Relaxed structures: K2BrCl

One point defect at a time was put into K2BrCl: Cl vacancy; K vacancy (next to 2 Br and 4 Cl); Li interstitial. The perfect cell has 32 atoms. Its lattice was held, and the atoms relaxed.

A neutral Cl vacancy in K2BrCl (P4/mmm), 32-atom cell, spin-polarized, relaxed in PBEsol:
{"group": "I4/mmm", "cell": {"a": 12.818, "c": 12.818}, "sites": [["Br", "16n", 0, 0.2503, 0.2503], ["Cl", "2b", 0, 0, 0.5], ["Cl", "4c", 0, 0.5, 0], ["Cl", "8h", 0.2491, 0.2491, 0.5], ["K", "4d", 0, 0.5, 0.25], ["K", "4e", 0, 0, 0.2565], ["K", "8f", 0.25, 0.25, 0.25], ["K", "8i", 0, 0.2557, 0], ["K", "8j", 0, 0.25, 0.5]]}

A neutral K vacancy (next to 2 Br and 4 Cl) in K2BrCl (P4/mmm), 32-atom cell, spin-polarized, relaxed in PBEsol:
{"group": "I4/mmm", "cell": {"a": 12.818, "c": 12.818}, "sites": [["Br", "4d", 0, 0.5, 0.25], ["Br", "4e", 0, 0, 0.2519], ["Br", "8f", 0.25, 0.25, 0.25], ["Cl", "8i", 0, 0.2647, 0], ["Cl", "8j", 0, 0.2483, 0.5], ["K", "2b", 0, 0, 0.5], ["K", "4c", 0, 0.5, 0], ["K", "8h", 0.2471, 0.2471, 0], ["K", "16n", 0, 0.2487, 0.2457]]}

A neutral Li interstitial in K2BrCl (P4/mmm), 32-atom cell, spin-polarized, relaxed in PBEsol:
{"group": "Fmm2", "cell": {"a": 18.127, "b": 18.127, "c": 12.818}, "sites": [["Br", "8c", 0, 0.112, 0.1103], ["Br", "8c", 0, 0.1301, 0.6169], ["Br", "16e", 0.2436, 0.1264, 0.6301], ["Cl", "8d", 0.1077, 0, 0.89], ["Cl", "8d", 0.1291, 0, 0.3829], ["Cl", "16e", 0.1268, 0.2436, 0.3707], ["K", "8c", 0, 0.1201, 0.3702], ["K", "8c", 0, 0.1465, 0.8599], ["K", "8d", 0.1198, 0, 0.6276], ["K", "8d", 0.1391, 0, 0.1454], ["K", "16e", 0.1252, 0.245, 0.1203], ["K", "16e", 0.2466, 0.1263, 0.8802], ["Li", "4a", 0, 0, 0.9883]]}
